MgPtPd2 (P4/mmm)

The starting structure is a calculated one from the Open Quantum Materials Database.

How was it computed?
r2SCAN: meta-GGA DFT (our DFT code), gave the structure
PBEsol: plane-wave DFT (our DFT code), relaxed for itself

Computing times, on virtual CPUs of a shared AMD EPYC server
Method | k-points | One run
r2SCAN (our DFT code) | 9×9×9 | 30 s on 1 CPU
PBEsol (our DFT code) | 9×9×9 | 18 s on 1 CPU
SCAN (GPAW) | 9×9×9 | not given
HSE06 (our DFT code) | 7×7×7 | 50 s on 2 CPUs
HSE03 (our DFT code) | 7×7×7 | 52 s on 2 CPUs
PBEsol+DMFT (w2dynamics) | 14×14×14 | not given
One run is the wall time to compute the 4-atom cell from scratch, at fixed geometry with those k-points, plus any analysis of its bands, orbitals and charges, which differs between methods. DMFT's k-points and times are for primitive cells, which can have fewer atoms, and one run covers its bands and all the iterations of its loop.

The plasma energy is the unscreened one, from the bands' slopes on the Fermi surface, which was sampled on a fine grid of its own, and not on the k-mesh. It is not the plasmon's energy, which is shifted by transitions between bands. Among metals that have been measured, Drude fits to optical data mostly come within 10% of such values for simple and noble metals. They are up to about 40% lower for transition metals and their compounds, and lower still for strongly correlated ones. The mean over directions is a root mean square. Spin-orbit coupling can matter with Pt: in tests on metals with 5d elements, it lowered the plasma energy by 5% typically and 17% at most. The resistivity is only the part that phonons cause in a perfect, ordered crystal, by the Boltzmann equation with harmonic phonons and no thermal expansion. In tests, half of 74 compounds measured 1.1 to 2 times r2SCAN's value, or 1.2 to 2.1 times PBEsol's, in part from their defects. A quarter measured more, carbides often several times as much, and a few about a third less than was computed. Spin-orbit coupling is left out, and can matter with Pt: in tests with Ta, W, Re, Ir and Pt, leaving it out put the resistivity 4 to 36% low. The mean over directions is the inverse of the mean conductivity, and is near a polycrystal's value.

What does the calculation predict?
Formation energy (eV/atom): r2SCAN gives −0.524, PBEsol gives −0.492
Volume per atom (Å³): r2SCAN gives 15.18, PBEsol gives 14.92
Resistivity from phonons at 300 K (mean over directions), in μΩ cm: r2SCAN gives 11.5, PBEsol gives 11.8
Drude plasma energy (mean over directions), in eV: r2SCAN gives 6.19, PBEsol gives 6.12

It has no band gap in r2SCAN, and the states at the Fermi level are mainly Pd d and Pt d. It has none in HSE06 or HSE03 either. The force field EAM has no result, as it relaxes the crystal to another structure. Dynamical mean-field theory (PBEsol+DMFT in w2dynamics; U = 5.1 eV and J = 0.7 eV on Pd d) describes the paramagnet at 600 K. Such results depend on U and J. The paramagnet is a Fermi liquid. It has a mass enhancement of 1.0 and no large unscreened d moment.

What is known of its stability?
At 0 K, r2SCAN finds no imaginary vibration in a supercell of 108 atoms.

Where are the atoms?
The crystal is tetragonal (P4/mmm). Its primitive cell in JSON:
{"lattice_angstrom": [[3.9519, 0.0, 0.0], [0.0, 3.9519, 0.0], [0.0, 0.0, 3.8886]], "species": ["Mg", "Pd", "Pd", "Pt"], "fractional": [[0.0, 0.0, 0.0], [0.0, 0.5, 0.5], [0.5, 0.0, 0.5], [0.5, 0.5, 0.0]]}